Relaxed structures: Hg2Zn2S3Se

One point defect at a time was put into Hg2Zn2S3Se: S vacancy (next to 1 Hg and 3 Zn); Zn-on-Hg antisite (next to 1 S and 3 Se). The perfect cell has 32 atoms. Its lattice was held, and the atoms relaxed.

Hg2Zn2S3Se (P3m1), relaxed in r2SCAN (VASP):
{"group": "P3m1", "cell": {"a": 4.013, "c": 13.473}, "sites": [["Hg", "1a", 0, 0, 0.4823], ["Hg", "1b", "1/3", "2/3", 0.7462], ["S", "1a", 0, 0, 0.2939], ["S", "1b", "1/3", "2/3", 0.5603], ["S", "1c", "2/3", "1/3", 0.0691], ["Se", "1a", 0, 0, 0.8376], ["Zn", "1a", 0, 0, 0.0183], ["Zn", "1c", "2/3", "1/3", 0.2423]]}

Hg2Zn2S3Se (P3m1), relaxed in optB88-vdW (CP2K):
{"group": "P3m1", "cell": {"a": 4.064, "c": 13.704}, "sites": [["Hg", "1a", 0, 0, 0.5186], ["Hg", "1b", "1/3", "2/3", 0.2548], ["S", "1a", 0, 0, 0.7067], ["S", "1b", "1/3", "2/3", 0.4402], ["S", "1c", "2/3", "1/3", 0.9301], ["Se", "1a", 0, 0, 0.1618], ["Zn", "1a", 0, 0, 0.9813], ["Zn", "1c", "2/3", "1/3", 0.7565]]}

A neutral S vacancy (next to 1 Hg and 3 Zn) in Hg2Zn2S3Se (P3m1), 32-atom cell, relaxed in r2SCAN (VASP):
{"group": "P3m1", "cell": {"a": 8.026, "c": 13.473}, "sites": [["Hg", "1a", 0, 0, 0.6433], ["Hg", "1c", "2/3", "1/3", 0.2504], ["Hg", "3d", 0.0275, 0.5137, 0.4779], ["Hg", "3d", 0.1619, 0.3239, 0.261], ["S", "1b", "1/3", "2/3", 0.9296], ["S", "1c", "2/3", "1/3", 0.4363], ["S", "3d", 0.0031, 0.5016, 0.6953], ["S", "3d", 0.1432, 0.2864, 0.4476], ["S", "3d", 0.3346, 0.1673, 0.9267], ["Se", "1a", 0, 0, 0.1566], ["Se", "3d", 0.0068, 0.5034, 0.1646], ["Zn", "1a", 0, 0, 0.9768], ["Zn", "1b", "1/3", "2/3", 0.7571], ["Zn", "3d", 0.0032, 0.5016, 0.9841], ["Zn", "3d", 0.3882, 0.1941, 0.7576]]}

A neutral S vacancy (next to 1 Hg and 3 Zn) in Hg2Zn2S3Se (P3m1), 32-atom cell, relaxed in PBEsol (VASP):
{"group": "P3m1", "cell": {"a": 7.978, "c": 13.37}, "sites": [["Hg", "1a", 0, 0, 0.6355], ["Hg", "1c", "2/3", "1/3", 0.2473], ["Hg", "3d", 0.0238, 0.5119, 0.4817], ["Hg", "3d", 0.1614, 0.3227, 0.2629], ["S", "1b", "1/3", "2/3", 0.929], ["S", "1c", "2/3", "1/3", 0.4344], ["S", "3d", 0.0039, 0.502, 0.6935], ["S", "3d", 0.1428, 0.2857, 0.4496], ["S", "3d", 0.3348, 0.1674, 0.9264], ["Se", "1a", 0, 0, 0.1575], ["Se", "3d", 0.0095, 0.5047, 0.1656], ["Zn", "1a", 0, 0, 0.9763], ["Zn", "1b", "1/3", "2/3", 0.7558], ["Zn", "3d", 0.0035, 0.5018, 0.9839], ["Zn", "3d", 0.385, 0.1925, 0.7558]]}

A neutral S vacancy (next to 1 Hg and 3 Zn) in Hg2Zn2S3Se (P3m1), 32-atom cell, relaxed in optB88-vdW (CP2K):
{"group": "P3m1", "cell": {"a": 8.129, "c": 13.704}, "sites": [["Hg", "1a", 0, 0, 0.6445], ["Hg", "1c", "2/3", "1/3", 0.2504], ["Hg", "3d", 0.0265, 0.5133, 0.4812], ["Hg", "3d", 0.1616, 0.3233, 0.2631], ["S", "1b", "1/3", "2/3", 0.9278], ["S", "1c", "2/3", "1/3", 0.4365], ["S", "3d", 0.0034, 0.5017, 0.6937], ["S", "3d", 0.1411, 0.2823, 0.4496], ["S", "3d", 0.335, 0.1675, 0.9253], ["Se", "1a", 0, 0, 0.1561], ["Se", "3d", 0.0081, 0.504, 0.1643], ["Zn", "1a", 0, 0, 0.9758], ["Zn", "1b", "1/3", "2/3", 0.7548], ["Zn", "3d", 0.0029, 0.5015, 0.9834], ["Zn", "3d", 0.3862, 0.1931, 0.7556]]}

A neutral Zn-on-Hg antisite (next to 1 S and 3 Se) in Hg2Zn2S3Se (P3m1), 32-atom cell, relaxed in r2SCAN (VASP):
{"group": "P3m1", "cell": {"a": 8.026, "c": 13.473}, "sites": [["Hg", "1b", "1/3", "2/3", 0.5203], ["Hg", "3d", 0.0005, 0.5002, 0.2546], ["Hg", "3d", 0.3227, 0.1613, 0.5132], ["S", "1a", 0, 0, 0.4197], ["S", "1b", "1/3", "2/3", 0.7084], ["S", "1c", "2/3", "1/3", 0.9337], ["S", "3d", 0.0007, 0.5004, 0.4411], ["S", "3d", 0.1661, 0.3321, 0.9321], ["S", "3d", 0.3321, 0.1661, 0.7037], ["Se", "1b", "1/3", "2/3", 0.1618], ["Se", "3d", 0.3182, 0.1591, 0.169], ["Zn", "1a", 0, 0, 0.2425], ["Zn", "1b", "1/3", "2/3", 0.9812], ["Zn", "1c", "2/3", "1/3", 0.7577], ["Zn", "3d", 0.1655, 0.3311, 0.7581], ["Zn", "3d", 0.3321, 0.1661, 0.9863]]}

A neutral Zn-on-Hg antisite (next to 1 S and 3 Se) in Hg2Zn2S3Se (P3m1), 32-atom cell, relaxed in PBEsol (VASP):
{"group": "P3m1", "cell": {"a": 7.978, "c": 13.37}, "sites": [["Hg", "1b", "1/3", "2/3", 0.5193], ["Hg", "3d", 0.3241, 0.162, 0.5134], ["Hg", "3d", 0.5001, 0.0003, 0.2546], ["S", "1a", 0, 0, 0.4219], ["S", "1b", "1/3", "2/3", 0.7079], ["S", "1c", "2/3", "1/3", 0.934], ["S", "3d", 0.0006, 0.5003, 0.4411], ["S", "3d", 0.1661, 0.3322, 0.9323], ["S", "3d", 0.3323, 0.1661, 0.7037], ["Se", "1b", "1/3", "2/3", 0.1623], ["Se", "3d", 0.3176, 0.1588, 0.1694], ["Zn", "1a", 0, 0, 0.2454], ["Zn", "1b", "1/3", "2/3", 0.9803], ["Zn", "1c", "2/3", "1/3", 0.757], ["Zn", "3d", 0.1658, 0.3315, 0.7573], ["Zn", "3d", 0.3322, 0.1661, 0.9855]]}
